Relaxed structures: Si5Ge3Sn2

In Si5Ge3Sn2, a fraction x of the Ge atoms was replaced by C. Every composition used one cell of 10 atoms with 3 of these sites, and the atoms and the lattice relaxed.

Si5Ge2CSn2 (Cm), relaxed in PBEsol (VASP):
{"group": "Cm", "cell": {"a": 12.693, "b": 3.887, "c": 9.477, "beta": 118.64}, "sites": [["C", "2a", 0.3192, 0.5, 0.4845], ["Ge", "2a", 0.2168, 0, 0.0749], ["Ge", "2a", 0.4918, 0.5, 0.2524], ["Si", "2a", 0.0912, 0.5, 0.6135], ["Si", "2a", 0.2959, 0.5, 0.6686], ["Si", "2a", 0.3798, 0, 0.8263], ["Si", "2a", 0.4062, 0, 0.0891], ["Si", "2a", 0.4733, 0.5, 0.4956], ["Sn", "2a", 0.0994, 0.5, 0.8894], ["Sn", "2a", 0.2263, 0, 0.3558]]}

Si5GeC2Sn2 (Cm), relaxed in PBEsol (VASP):
{"group": "Cm", "cell": {"a": 12.316, "b": 3.735, "c": 9.074, "beta": 118.88}, "sites": [["C", "2a", 0.2174, 0, 0.0729], ["C", "2a", 0.3138, 0.5, 0.4623], ["Ge", "2a", 0.4875, 0.5, 0.2432], ["Si", "2a", 0.0998, 0.5, 0.6372], ["Si", "2a", 0.2996, 0.5, 0.6614], ["Si", "2a", 0.3741, 0, 0.0859], ["Si", "2a", 0.3856, 0, 0.8351], ["Si", "2a", 0.4795, 0.5, 0.5006], ["Sn", "2a", 0.1213, 0.5, 0.9348], ["Sn", "2a", 0.2213, 0, 0.3166]]}

Si5C3Sn2 (Cm), relaxed in r2SCAN (VASP):
{"group": "Cm", "cell": {"a": 11.742, "b": 3.568, "c": 8.777, "beta": 118.93}, "sites": [["C", "2a", 0.2262, 0, 0.0851], ["C", "2a", 0.3066, 0.5, 0.4523], ["C", "2a", 0.4791, 0.5, 0.2437], ["Si", "2a", 0.0952, 0.5, 0.6201], ["Si", "2a", 0.3058, 0.5, 0.6672], ["Si", "2a", 0.3936, 0, 0.8547], ["Si", "2a", 0.3971, 0, 0.126], ["Si", "2a", 0.4728, 0.5, 0.4608], ["Sn", "2a", 0.1301, 0.5, 0.9306], ["Sn", "2a", 0.1934, 0, 0.3096]]}

Si5C3Sn2 (Cm), relaxed in PBEsol (VASP):
{"group": "Cm", "cell": {"a": 11.701, "b": 3.554, "c": 8.77, "beta": 118.92}, "sites": [["C", "2a", 0.2262, 0, 0.086], ["C", "2a", 0.3058, 0.5, 0.4506], ["C", "2a", 0.4794, 0.5, 0.2431], ["Si", "2a", 0.0954, 0.5, 0.6207], ["Si", "2a", 0.3064, 0.5, 0.6663], ["Si", "2a", 0.3932, 0, 0.8554], ["Si", "2a", 0.3981, 0, 0.1277], ["Si", "2a", 0.472, 0.5, 0.4593], ["Sn", "2a", 0.131, 0.5, 0.9315], ["Sn", "2a", 0.1926, 0, 0.3094]]}
